Relaxed structures: PtCoOSe

Films of PtCoOSe with (11-20) faces were cut to different thicknesses. Each has the bulk's composition, and bare surfaces. Indices refer to the conventional cell of the ordered crystal (R3m). The in-plane lattice was held at the bulk's, and all atoms relaxed.

PtCoOSe (R3m), relaxed in PBEsol (VASP):
{"group": "R3m", "cell": {"a": 3.075, "c": 19.85}, "sites": [["Co", "3a", 0, 0, 0.4909], ["O", "3a", 0, 0, 0.1088], ["Pt", "3a", 0, 0, 0.0091], ["Se", "3a", 0, 0, 0.8911]]}
